Relaxed structures: MgS

Hydrostatic pressure was applied to MgS. The atoms and the lattice relaxed at each pressure.

MgS (Fm-3m), relaxed in PW91 (Quantum ESPRESSO):
{"group": "Fm-3m", "cell": {"a": 5.233}, "sites": [["Mg", "4a", 0, 0, 0], ["S", "4b", 0, 0, 0.5]]}

MgS (Fm-3m), relaxed in r2SCAN+D3(BJ) (VASP):
{"group": "Fm-3m", "cell": {"a": 5.16}, "sites": [["Mg", "4a", 0, 0, 0], ["S", "4b", 0, 0, 0.5]]}

MgS (Fm-3m), at 5 GPa, relaxed in PBEsol (VASP):
{"group": "Fm-3m", "cell": {"a": 5.082}, "sites": [["Mg", "4a", 0, 0, 0], ["S", "4b", 0, 0, 0.5]]}

MgS (Fm-3m), at 5 GPa, relaxed in PW91 (Quantum ESPRESSO):
{"group": "Fm-3m", "cell": {"a": 5.13}, "sites": [["Mg", "4a", 0, 0, 0], ["S", "4b", 0, 0, 0.5]]}

MgS (Fm-3m), at 5 GPa, relaxed in r2SCAN+D3(BJ) (VASP):
{"group": "Fm-3m", "cell": {"a": 5.069}, "sites": [["Mg", "4a", 0, 0, 0], ["S", "4b", 0, 0, 0.5]]}

MgS (Fm-3m), at 10 GPa, relaxed in PBEsol (VASP):
{"group": "Fm-3m", "cell": {"a": 5.004}, "sites": [["Mg", "4a", 0, 0, 0], ["S", "4b", 0, 0, 0.5]]}

MgS (Fm-3m), at 10 GPa, relaxed in PW91 (Quantum ESPRESSO):
{"group": "Fm-3m", "cell": {"a": 5.046}, "sites": [["Mg", "4a", 0, 0, 0], ["S", "4b", 0, 0, 0.5]]}

MgS (Fm-3m), at 10 GPa, relaxed in r2SCAN+D3(BJ) (VASP):
{"group": "Fm-3m", "cell": {"a": 4.995}, "sites": [["Mg", "4a", 0, 0, 0], ["S", "4b", 0, 0, 0.5]]}

MgS (Fm-3m), at 15 GPa, relaxed in PBEsol (VASP):
{"group": "Fm-3m", "cell": {"a": 4.939}, "sites": [["Mg", "4a", 0, 0, 0], ["S", "4b", 0, 0, 0.5]]}

MgS (Fm-3m), at 15 GPa, relaxed in PW91 (Quantum ESPRESSO):
{"group": "Fm-3m", "cell": {"a": 4.978}, "sites": [["Mg", "4a", 0, 0, 0], ["S", "4b", 0, 0, 0.5]]}

MgS (Fm-3m), at 15 GPa, relaxed in r2SCAN+D3(BJ) (VASP):
{"group": "Fm-3m", "cell": {"a": 4.932}, "sites": [["Mg", "4a", 0, 0, 0], ["S", "4b", 0, 0, 0.5]]}
